Relaxed structures: Ba2ZrTiO6

Biaxial strain was applied to Ba2ZrTiO6 in the (001) plane. Positive strain is tensile. The atoms and the rest of the lattice relaxed, so that the only stress is the imposed one.

Ba2ZrTiO6 (P4mm), -2% biaxial strain in the (001) plane, relaxed in PBE (VASP):
{"group": "P4mm", "cell": {"a": 5.694, "c": 4.336}, "sites": [["Ba", "2c", 0, 0.5, 0.0652], ["O", "1a", 0, 0, 0.121], ["O", "1b", 0.5, 0.5, 0.09], ["O", "4d", 0.2418, 0.2418, 0.5967], ["Ti", "1a", 0, 0, 0.5369], ["Zr", "1b", 0.5, 0.5, 0.5742]]}

Ba2ZrTiO6 (P4mm), -1% biaxial strain in the (001) plane, relaxed in PBE (VASP):
{"group": "P4mm", "cell": {"a": 5.752, "c": 4.287}, "sites": [["Ba", "2c", 0, 0.5, 0.0688], ["O", "1a", 0, 0, 0.1184], ["O", "1b", 0.5, 0.5, 0.0881], ["O", "4d", 0.2421, 0.2421, 0.5942], ["Ti", "1a", 0, 0, 0.5393], ["Zr", "1b", 0.5, 0.5, 0.5789]]}

Ba2ZrTiO6 (P4mm), +1% biaxial strain in the (001) plane, relaxed in PBE (VASP):
{"group": "P4mm", "cell": {"a": 5.868, "c": 4.215}, "sites": [["Ba", "2c", 0, 0.5, 0.0722], ["O", "1a", 0, 0, 0.1155], ["O", "1b", 0.5, 0.5, 0.0868], ["O", "4d", 0.2425, 0.2425, 0.5917], ["Ti", "1a", 0, 0, 0.5433], ["Zr", "1b", 0.5, 0.5, 0.5823]]}

Ba2ZrTiO6 (P4mm), +2% biaxial strain in the (001) plane, relaxed in PBE (VASP):
{"group": "P4mm", "cell": {"a": 5.926, "c": 4.184}, "sites": [["Ba", "2c", 0, 0.5, 0.0732], ["O", "1a", 0, 0, 0.1145], ["O", "1b", 0.5, 0.5, 0.0864], ["O", "4d", 0.2427, 0.2427, 0.5909], ["Ti", "1a", 0, 0, 0.5449], ["Zr", "1b", 0.5, 0.5, 0.5831]]}

Ba2ZrTiO6 (P4mm), +2% biaxial strain in the (001) plane, other dimensions held, relaxed in PBE (VASP):
{"group": "P4mm", "cell": {"a": 5.926, "c": 4.249}, "sites": [["Ba", "2c", 0, 0.5, 0.0701], ["O", "1a", 0, 0, 0.12], ["O", "1b", 0.5, 0.5, 0.0872], ["O", "4d", 0.2427, 0.2427, 0.592], ["Ti", "1a", 0, 0, 0.5419], ["Zr", "1b", 0.5, 0.5, 0.5815]]}
